Relaxed structures: LiZrSe2

In LiZrSe2, every Li atom was replaced by Cu or Ag. Each began in the structure of LiZrSe2, and the atoms and the lattice relaxed within its symmetry.

LiZrSe2 (P-3m1), relaxed in optB88-vdW (VASP):
{"group": "P-3m1", "cell": {"a": 3.741, "c": 6.666}, "sites": [["Li", "1a", 0, 0, 0], ["Se", "2d", "1/3", "2/3", 0.2464], ["Zr", "1b", 0, 0, 0.5]]}

LiZrSe2 (P-3m1), relaxed in r2SCAN+D3(BJ) (our DFT code):
{"group": "P-3m1", "cell": {"a": 3.714, "c": 6.591}, "sites": [["Li", "1a", 0, 0, 0], ["Se", "2d", "1/3", "2/3", 0.2462], ["Zr", "1b", 0, 0, 0.5]]}

LiZrSe2 (P-3m1), relaxed in r2SCAN-L (VASP):
{"group": "P-3m1", "cell": {"a": 3.74, "c": 6.636}, "sites": [["Li", "1a", 0, 0, 0], ["Se", "2d", "1/3", "2/3", 0.2473], ["Zr", "1b", 0, 0, 0.5]]}

LiZrSe2 (P-3m1), relaxed in HSE06 (our DFT code):
{"group": "P-3m1", "cell": {"a": 3.716, "c": 6.655}, "sites": [["Li", "1a", 0, 0, 0], ["Se", "2d", "1/3", "2/3", 0.2489], ["Zr", "1b", 0, 0, 0.5]]}

LiZrSe2 (P-3m1), relaxed in HISS (our DFT code):
{"group": "P-3m1", "cell": {"a": 3.717, "c": 6.656}, "sites": [["Li", "1a", 0, 0, 0], ["Se", "2d", "1/3", "2/3", 0.2504], ["Zr", "1b", 0, 0, 0.5]]}

CuZrSe2 (P-3m1), relaxed in r2SCAN (our DFT code):
{"group": "P-3m1", "cell": {"a": 3.766, "c": 6.248}, "sites": [["Cu", "1a", 0, 0, 0], ["Se", "2d", "1/3", "2/3", 0.2334], ["Zr", "1b", 0, 0, 0.5]]}

CuZrSe2 (P-3m1), relaxed in PBEsol (our DFT code):
{"group": "P-3m1", "cell": {"a": 3.717, "c": 6.161}, "sites": [["Cu", "1a", 0, 0, 0], ["Se", "2d", "1/3", "2/3", 0.2288], ["Zr", "1b", 0, 0, 0.5]]}

CuZrSe2 (P-3m1), relaxed in optB88-vdW (VASP):
{"group": "P-3m1", "cell": {"a": 3.788, "c": 6.286}, "sites": [["Cu", "1a", 0, 0, 0], ["Se", "2d", "1/3", "2/3", 0.234], ["Zr", "1b", 0, 0, 0.5]]}

CuZrSe2 (P-3m1), relaxed in r2SCAN+D3(BJ) (our DFT code):
{"group": "P-3m1", "cell": {"a": 3.739, "c": 6.214}, "sites": [["Cu", "1a", 0, 0, 0], ["Se", "2d", "1/3", "2/3", 0.2321], ["Zr", "1b", 0, 0, 0.5]]}

CuZrSe2 (P-3m1), relaxed in r2SCAN-L (VASP):
{"group": "P-3m1", "cell": {"a": 3.779, "c": 6.269}, "sites": [["Cu", "1a", 0, 0, 0], ["Se", "2d", "1/3", "2/3", 0.2346], ["Zr", "1b", 0, 0, 0.5]]}

CuZrSe2 (P-3m1), relaxed in HSE06 (our DFT code):
{"group": "P-3m1", "cell": {"a": 3.75, "c": 6.321}, "sites": [["Cu", "1a", 0, 0, 0], ["Se", "2d", "1/3", "2/3", 0.2376], ["Zr", "1b", 0, 0, 0.5]]}

CuZrSe2 (P-3m1), relaxed in HISS (our DFT code):
{"group": "P-3m1", "cell": {"a": 3.748, "c": 6.34}, "sites": [["Cu", "1a", 0, 0, 0], ["Se", "2d", "1/3", "2/3", 0.24], ["Zr", "1b", 0, 0, 0.5]]}

AgZrSe2 (P-3m1), relaxed in PBEsol (our DFT code):
{"group": "P-3m1", "cell": {"a": 3.784, "c": 6.676}, "sites": [["Ag", "1a", 0, 0, 0], ["Se", "2d", "1/3", "2/3", 0.257], ["Zr", "1b", 0, 0, 0.5]]}

AgZrSe2 (P-3m1), relaxed in optB88-vdW (VASP):
{"group": "P-3m1", "cell": {"a": 3.845, "c": 6.839}, "sites": [["Ag", "1a", 0, 0, 0], ["Se", "2d", "1/3", "2/3", 0.2617], ["Zr", "1b", 0, 0, 0.5]]}

AgZrSe2 (P-3m1), relaxed in r2SCAN+D3(BJ) (our DFT code):
{"group": "P-3m1", "cell": {"a": 3.804, "c": 6.783}, "sites": [["Ag", "1a", 0, 0, 0], ["Se", "2d", "1/3", "2/3", 0.2609], ["Zr", "1b", 0, 0, 0.5]]}

AgZrSe2 (P-3m1), relaxed in r2SCAN-L (VASP):
{"group": "P-3m1", "cell": {"a": 3.83, "c": 6.896}, "sites": [["Ag", "1a", 0, 0, 0], ["Se", "2d", "1/3", "2/3", 0.2645], ["Zr", "1b", 0, 0, 0.5]]}

AgZrSe2 (P-3m1), relaxed in HSE06 (our DFT code):
{"group": "P-3m1", "cell": {"a": 3.803, "c": 6.91}, "sites": [["Ag", "1a", 0, 0, 0], ["Se", "2d", "1/3", "2/3", 0.2654], ["Zr", "1b", 0, 0, 0.5]]}

AgZrSe2 (P-3m1), relaxed in HISS (our DFT code):
{"group": "P-3m1", "cell": {"a": 3.799, "c": 6.928}, "sites": [["Ag", "1a", 0, 0, 0], ["Se", "2d", "1/3", "2/3", 0.267], ["Zr", "1b", 0, 0, 0.5]]}

CuZrSe2 (P-3m1), held on the lattice of LiZrSe2, relaxed in r2SCAN (our DFT code):
{"group": "P-3m1", "cell": {"a": 3.743, "c": 6.667}, "sites": [["Cu", "1a", 0, 0, 0], ["Se", "2d", "1/3", "2/3", 0.2409], ["Zr", "1b", 0, 0, 0.5]]}

CuZrSe2 (P-3m1), held on the lattice of LiZrSe2, relaxed in PBEsol (our DFT code):
{"group": "P-3m1", "cell": {"a": 3.678, "c": 6.612}, "sites": [["Cu", "1a", 0, 0, 0], ["Se", "2d", "1/3", "2/3", 0.236], ["Zr", "1b", 0, 0, 0.5]]}

CuZrSe2 (P-3m1), held on the lattice of LiZrSe2, relaxed in optB88-vdW (VASP):
{"group": "P-3m1", "cell": {"a": 3.741, "c": 6.666}, "sites": [["Cu", "1a", 0, 0, 0], ["Se", "2d", "1/3", "2/3", 0.2398], ["Zr", "1b", 0, 0, 0.5]]}

CuZrSe2 (P-3m1), held on the lattice of LiZrSe2, relaxed in r2SCAN+D3(BJ) (our DFT code):
{"group": "P-3m1", "cell": {"a": 3.714, "c": 6.591}, "sites": [["Cu", "1a", 0, 0, 0], ["Se", "2d", "1/3", "2/3", 0.2384], ["Zr", "1b", 0, 0, 0.5]]}

CuZrSe2 (P-3m1), held on the lattice of LiZrSe2, relaxed in r2SCAN-L (VASP):
{"group": "P-3m1", "cell": {"a": 3.74, "c": 6.636}, "sites": [["Cu", "1a", 0, 0, 0], ["Se", "2d", "1/3", "2/3", 0.2405], ["Zr", "1b", 0, 0, 0.5]]}

CuZrSe2 (P-3m1), held on the lattice of LiZrSe2, relaxed in HSE06 (our DFT code):
{"group": "P-3m1", "cell": {"a": 3.716, "c": 6.654}, "sites": [["Cu", "1a", 0, 0, 0], ["Se", "2d", "1/3", "2/3", 0.2439], ["Zr", "1b", 0, 0, 0.5]]}

CuZrSe2 (P-3m1), held on the lattice of LiZrSe2, relaxed in HISS (our DFT code):
{"group": "P-3m1", "cell": {"a": 3.717, "c": 6.656}, "sites": [["Cu", "1a", 0, 0, 0], ["Se", "2d", "1/3", "2/3", 0.2462], ["Zr", "1b", 0, 0, 0.5]]}
